Ba2ZrS2Se2 (I4/mmm)

This crystal was built from Ba2HfS2Se2 (I4/mmm) by replacing Hf by Zr.

How was it computed?
Structure relaxed by r2SCAN in the program VASP. Also run on that structure: the hybrid HSE06 (VASP).

Computing times, on virtual CPUs of a shared Intel Xeon server
Method | k-points | One run
r2SCAN (VASP) | 7×7×7 | 4.3 min on 2 CPUs
r2SCAN+rVV10 (VASP) | 7×7×7 | 11 min on 1 CPU
TASK (VASP) | 7×7×7 | 5.9 min on 1 CPU
PBEsol0 (VASP) | 4×4×4 | 5.1 min on 16 CPUs
HSE06 (VASP) | 4×4×4 | 5.6 min on 16 CPUs
One run is the wall time to compute the 7-atom cell from scratch, at fixed geometry with those k-points, plus any analysis of its bands, orbitals and charges, which differs between methods.

The formation energy's elemental references include the S8 molecule. For the thermal conductivity, force constants were fitted to randomly displaced supercells, with k-meshes of their own, for the phonons' Boltzmann equation with three-phonon, four-phonon and isotope scattering. The crystal is perfect, ordered and at its 0 K volume, and conduction and scattering by electrons are left out. With r2SCAN or PBEsol, half of about 90 measured crystals came within a fifth and nine in ten within a factor of 2, not counting the softest and most anharmonic, for which no value is given. Heat that tunnels between modes is added, by Wigner's formula. Where no program gave Born charges under r2SCAN, PBEsol's were used, which in eleven tests changed a value by up to 4%. Where vibrations are sensitive to thermal motion, as here, PBEsol has typically come out a sixth too low. A random alloy can conduct several times less than an ordered one, and tens of times less if its masses differ widely. A learned potential lacks long-range dipole forces, and is typically 10 to 25% from DFT.

Where are the atoms?
The crystal is tetragonal (I4/mmm). Its primitive cell in JSON:
{"lattice_angstrom": [[0.0, -4.9935, 0.0], [-4.9935, 0.0, 0.0], [2.4967, -2.4967, -8.2306]], "species": ["S", "S", "Se", "Se", "Ba", "Ba", "Zr"], "fractional": [[0.5, 0.0, 0.0], [0.0, 0.5, 0.0], [0.1648, 0.8352, 0.6703], [0.8352, 0.1648, 0.3297], [0.3613, 0.6387, 0.2773], [0.6387, 0.3613, 0.7227], [0.0, 0.0, 0.0]]}

What does the calculation predict?
Property | Method and value
Band gap (eV) | r2SCAN gives 0.77, HSE06 gives 1.20
Formation energy (eV/atom) | r2SCAN gives −2.207
Volume per atom (Å³) | r2SCAN gives 29.32
Mean lattice thermal conductivity at 300 K (W/(m K)) | r2SCAN gives 2.18

In r2SCAN the valence edge is mainly Se p and S p; the conduction edge is mainly Zr d. The hybrid PBEsol0 in the program VASP disagrees on the band gap, giving 1.79 eV. PBEsol in the program VASP disagrees on the band gap, giving 0.28 eV.

What is known of its stability?
At 0 K, r2SCAN finds no imaginary vibration at the zone centre.